Tetragonal Zr2AuGe2 from first principles

The starting structure is a calculated one from the Alexandria database (agm002980858).

How was it computed?
We optimised the atoms and lattice with plane-wave r2SCAN in our DFT code, keeping the symmetry. We then ran the hybrid HSE06 (our DFT code) on the result. For comparison we relaxed it with PBEsol (GPAW) and the machine-learned potential PET-OMat-S.

Computing times, on virtual CPUs of a shared AMD EPYC server
Method | k-points | One run
r2SCAN (our DFT code) | 5×5×8 | 78 s on 1 CPU
r2SCAN (VASP) | 5×5×8 | not given
PBEsol (GPAW) | 5×5×8 | not given
r2SCAN+SOC (our DFT code) | 5×5×8 | 5.6 min on 6 CPUs
MS1 (VASP) | 5×5×8 | not given
HSE06 (our DFT code) | 5×5×8 | 2.1 min on 8 CPUs
HISS (our DFT code) | 5×5×8 | 2.3 min on 8 CPUs
PET-OMat-S | n/a | under 1 s on 1 CPU
One run is the wall time to compute the 10-atom cell from scratch, at fixed geometry with those k-points, plus any analysis of its bands, orbitals and charges, which differs between methods.

HSE06 tends to make a metal's bands too wide and its moments too large, so a GGA is often nearer to measurement. The density of states is a broadened average over interpolated bands, and can be 20% or more from the value at the Fermi level itself.

Where are the atoms?
{"space_group": "P4/mbm (No. 127)", "abc_angstrom": [6.867, 6.867, 3.904], "angles": [90, 90, 90], "sites": [["Ge", "4h", 0.1265, 0.3735, 0.5], ["Zr", "4g", 0.3217, 0.1783, 0], ["Au", "2b", 0, 0, 0.5]]}

What does the calculation predict?
Formation energy (eV/atom): r2SCAN gives −0.670, PBEsol gives −0.723, PET-OMat-S gives −0.648
Volume per atom (Å³): r2SCAN gives 18.41, PBEsol gives 17.98, PET-OMat-S gives 18.69
Bulk modulus (GPa): PET-OMat-S gives 125
Density of states at E_F (states/eV per atom): r2SCAN gives 0.37, HSE06 gives 0.29, PBEsol gives 0.38
Shear modulus (GPa): PET-OMat-S gives 52
Debye temperature from elasticity (K): PET-OMat-S gives 296
Highest phonon at Γ (cm⁻¹): PET-OMat-S gives 267

It has no band gap in r2SCAN, and the states at the Fermi level are mainly Zr d. It has none in HSE06 or HISS either. LDA in our DFT code disagrees on the shear modulus, giving 70 GPa.

What is known of its stability?
At 0 K, LDA in our DFT code finds no imaginary vibration at the zone centre, though PET-OMat-S finds a vibration that is very soft or unstable.